Relaxed structures: AgInW2O8

In AgInW2O8, a fraction x of the In atoms was replaced by Al. Every composition used one cell of 24 atoms with 2 of these sites, and the atoms and the lattice relaxed.

AgInW2O8 (P2/c), relaxed in PBEsol (VASP):
{"group": "P2/c", "cell": {"a": 10.148, "b": 5.844, "c": 5.05, "beta": 91.27}, "sites": [["Ag", "2e", 0, 0.3214, 0.25], ["In", "2f", 0.5, 0.3154, 0.25], ["O", "4g", 0.1426, 0.3659, 0.6131], ["O", "4g", 0.1673, 0.0973, 0.0635], ["O", "4g", 0.3675, 0.1017, 0.448], ["O", "4g", 0.3839, 0.3772, 0.8936], ["W", "4g", 0.2573, 0.1738, 0.7537]]}

Ag2AlInW4O16 (P2), relaxed in PBEsol (VASP):
{"group": "P2", "cell": {"a": 4.986, "b": 5.767, "c": 9.979, "beta": 90.67}, "sites": [["Ag", "1a", 0, 0.3173, 0], ["Ag", "1c", 0.5, 0.685, 0], ["Al", "1b", 0, 0.324, 0.5], ["In", "1d", 0.5, 0.6598, 0.5], ["O", "2e", 0.1312, 0.6073, 0.3884], ["O", "2e", 0.1367, 0.6346, 0.8574], ["O", "2e", 0.1772, 0.1229, 0.379], ["O", "2e", 0.1928, 0.0984, 0.8304], ["O", "2e", 0.311, 0.9096, 0.1736], ["O", "2e", 0.316, 0.8896, 0.6295], ["O", "2e", 0.3196, 0.3612, 0.6041], ["O", "2e", 0.3668, 0.3819, 0.1539], ["W", "2e", 0.0028, 0.8241, 0.7368], ["W", "2e", 0.4983, 0.1775, 0.2667]]}

AgAlW2O8 (P2/c), relaxed in r2SCAN (VASP):
{"group": "P2/c", "cell": {"a": 10.0, "b": 5.654, "c": 4.892, "beta": 90.14}, "sites": [["Ag", "2e", 0, 0.2988, 0.75], ["Al", "2f", 0.5, 0.347, 0.75], ["O", "4g", 0.1563, 0.3842, 0.3835], ["O", "4g", 0.1808, 0.0904, 0.9474], ["O", "4g", 0.384, 0.132, 0.5847], ["O", "4g", 0.3998, 0.3844, 0.0815], ["W", "4g", 0.2745, 0.186, 0.2606]]}

AgAlW2O8 (P2/c), relaxed in PBEsol (VASP):
{"group": "P2/c", "cell": {"a": 9.91, "b": 5.637, "c": 4.892, "beta": 90.05}, "sites": [["Ag", "2e", 0, 0.3072, 0.25], ["Al", "2f", 0.5, 0.3462, 0.25], ["O", "4g", 0.1532, 0.3817, 0.6115], ["O", "4g", 0.1773, 0.0933, 0.0548], ["O", "4g", 0.3825, 0.1288, 0.4146], ["O", "4g", 0.3989, 0.3841, 0.9168], ["W", "4g", 0.2726, 0.1826, 0.7404]]}
